Relaxed structures: CuS2

The crystal structure of CuS2 was changed from Pnnm to P21, Pbca or Pa-3. The composition was held, and the atoms and the lattice relaxed within each structure's symmetry.

CuS2 (Pnnm), relaxed in PBE+D3(BJ) (VASP):
{"group": "Pnnm", "cell": {"a": 4.669, "b": 5.776, "c": 3.546}, "sites": [["Cu", "2a", 0, 0, 0], ["S", "4g", 0.173, 0.3945, 0]]}

CuS2 (Pa-3), started as P21, relaxed in PBE+D3(BJ) (VASP):
{"group": "Pa-3", "cell": {"a": 5.728}, "sites": [["Cu", "4a", 0, 0, 0], ["S", "8c", 0.102, 0.602, 0.898]]}
